Relaxed structures: InGaB2P4

One point defect at a time was put into InGaB2P4: P-on-Ga antisite; Ga interstitial. The perfect cell has 32 atoms. Its lattice was held, and the atoms relaxed.

InGaB2P4 (Amm2), relaxed in r2SCAN:
{"group": "Amm2", "cell": {"a": 3.539, "b": 7.101, "c": 10.711}, "sites": [["B", "4e", 0.5, 0.2472, 0.2503], ["Ga", "2a", 0, 0, 0.4987], ["In", "2a", 0, 0, 0.0005], ["P", "2b", 0.5, 0, 0.1564], ["P", "2b", 0.5, 0, 0.6431], ["P", "4d", 0, 0.2424, 0.3503]]}

A neutral P-on-Ga antisite in InGaB2P4 (Amm2), 32-atom cell, relaxed in r2SCAN:
{"group": "Imm2", "cell": {"a": 7.101, "b": 14.154, "c": 10.711}, "sites": [["B", "8e", 0.2453, 0.3759, 0.7456], ["B", "8e", 0.2474, 0.1275, 0.7532], ["Ga", "2b", 0, 0.5, 0.4979], ["Ga", "4d", 0, 0.2435, 0.4984], ["In", "2a", 0, 0, 0.9996], ["In", "2b", 0, 0.5, 0.0004], ["In", "4d", 0, 0.252, 0.0004], ["P", "2a", 0, 0, 0.5207], ["P", "4c", 0.2397, 0.5, 0.6462], ["P", "4c", 0.2414, 0, 0.6577], ["P", "4d", 0, 0.1216, 0.3471], ["P", "4d", 0, 0.126, 0.8458], ["P", "4d", 0, 0.3723, 0.3581], ["P", "4d", 0, 0.3755, 0.8415], ["P", "8e", 0.2405, 0.2492, 0.6489]]}

A neutral P-on-Ga antisite in InGaB2P4 (Amm2), 32-atom cell, relaxed in PBEsol:
{"group": "Imm2", "cell": {"a": 7.054, "b": 14.061, "c": 10.676}, "sites": [["B", "8e", 0.2459, 0.3761, 0.2536], ["B", "8e", 0.2482, 0.1273, 0.2474], ["Ga", "2b", 0, 0.5, 0.5021], ["Ga", "4d", 0, 0.244, 0.5009], ["In", "2a", 0, 0, 0.0004], ["In", "2b", 0, 0.5, 0.9989], ["In", "4d", 0, 0.2515, 0.9996], ["P", "2a", 0, 0, 0.4853], ["P", "4c", 0.2399, 0.5, 0.3523], ["P", "4c", 0.2404, 0, 0.3427], ["P", "4d", 0, 0.1208, 0.6521], ["P", "4d", 0, 0.1258, 0.1557], ["P", "4d", 0, 0.3723, 0.6436], ["P", "4d", 0, 0.3754, 0.1588], ["P", "8e", 0.2411, 0.2498, 0.3495]]}

A neutral Ga interstitial in InGaB2P4 (Amm2), 32-atom cell, relaxed in r2SCAN:
33
Lattice="0 -7.1011 0 7.077 -3.5506 5.3553 -7.077 3.5506 5.3553" pbc="T T T"
P -1.902 -3.595 1.44
P 1.791 -3.569 1.471
P 1.772 -7.153 1.617
P -1.892 -0.055 1.593
B -2.275 -1.851 2.454
B -1.878 -5.39 2.597
B 1.769 -5.372 2.596
B 2.121 -1.812 2.55
P 3.815 -8.792 3.577
P -0.054 -5.424 3.616
P 3.496 -5.373 3.692
P -3.762 -1.762 3.704
P -3.583 1.69 3.711
Ga -0.935 -1.556 3.882
P 1.262 -1.757 4.283
Ga 3.437 -7.142 5.234
In 3.439 -3.484 5.244
Ga 7.028 -7.059 5.35
In 0.059 -3.7 5.333
In -3.548 -3.574 5.303
Ga -3.534 -0.043 5.277
Ga 0.021 -6.988 5.413
In 7.024 -3.58 5.358
P 1.749 -7.032 6.944
P -1.752 -3.451 6.947
P -1.782 0.077 6.874
P 1.761 -3.613 7.071
B -1.619 -5.211 7.971
B 1.711 -1.808 8.017
B -1.779 -1.733 7.995
B 1.64 -5.319 8.116
P -0.035 -5.251 9.135
P -0.038 -1.821 9.077

A neutral Ga interstitial in InGaB2P4 (Amm2), 32-atom cell, relaxed in PBEsol:
33
Lattice="0 -7.0538 0 7.0305 -3.5269 5.3382 -7.0305 3.5269 5.3382" pbc="T T T"
P -1.896 -3.576 1.439
P 1.774 -3.54 1.481
P 1.749 -7.106 1.623
P -1.888 -0.062 1.595
B -2.255 -1.843 2.437
B -1.871 -5.35 2.577
B 1.753 -5.326 2.576
B 2.091 -1.797 2.553
P 3.802 -8.735 3.541
P -0.058 -5.393 3.57
P 3.472 -5.339 3.659
P -3.732 -1.753 3.695
P -3.565 1.675 3.681
Ga -0.947 -1.569 3.922
P 1.312 -1.724 4.327
Ga 3.402 -7.101 5.208
In 3.411 -3.462 5.216
Ga 6.978 -7.008 5.335
In 0.059 -3.688 5.302
In -3.529 -3.564 5.29
In 6.968 -3.561 5.338
Ga -3.507 -0.039 5.264
Ga 0.039 -6.915 5.389
P 1.745 -6.978 6.946
P -1.74 -3.427 6.932
P -1.765 0.078 6.857
P 1.75 -3.588 7.06
B -1.59 -5.183 7.92
B 1.695 -1.785 7.985
B -1.767 -1.712 7.966
B 1.627 -5.285 8.099
P -0.041 -1.811 9.033
P -0.037 -5.216 9.105
